Computed properties of Hf2NP (R-3m)

This crystal was derived from Ti2NP (R-3m; itself made from TiN by substitution) by replacing Ti by Hf.

How was it computed?
The geometry is from PBE (GPAW, 850 eV cutoff) under symmetry constraints. Values from the machine-learned potential PET-OMat-S follow a separate relaxation.

Computing times, on virtual CPUs of a shared server
Method | k-points | One run
PBE (GPAW) | 13×13×13 | 4 min on 8 CPUs
r2SCAN+rVV10 (VASP) | 13×13×13 | not given
PET-OMat-S | n/a | under 1 s on 1 CPU
One run is the wall time to compute the 4-atom cell from scratch, at fixed geometry with those k-points, plus any analysis of its bands, orbitals and charges, which differs between methods.

The density of states is a broadened average over interpolated bands, and can be 20% or more from the value at the Fermi level itself. The formation energy's elemental references include orthorhombic P. The Fermi velocity is from interpolated bands, which at times puts it 10 to 20% too low.

Where are the atoms?
The crystal is trigonal, R-3m (No. 166, hexagonal axes), with a = 3.415 Å, c = 17.606 Å. Its sites are N 3a (0, 0, 0); P 3b (0, 0, 1/2); Hf 6c (0, 0, 0.2658).

What is known of its stability?
At 0 K, PET-OMat-S finds no imaginary vibration in a supercell of 16 atoms.

What does the calculation predict?
Property | PBE | PET-OMat-S
Formation energy (eV/atom) | −1.339 | −1.398
Volume per atom (Å³) | 14.82 | 14.68
Bulk modulus (GPa) | n/a | 185
Density of states at E_F (states/eV per atom) | 0.23 | n/a
Mean Fermi velocity (10⁵ m/s) | 4.1 | n/a

It has no band gap in PBE, and the states at the Fermi level are mainly Hf d.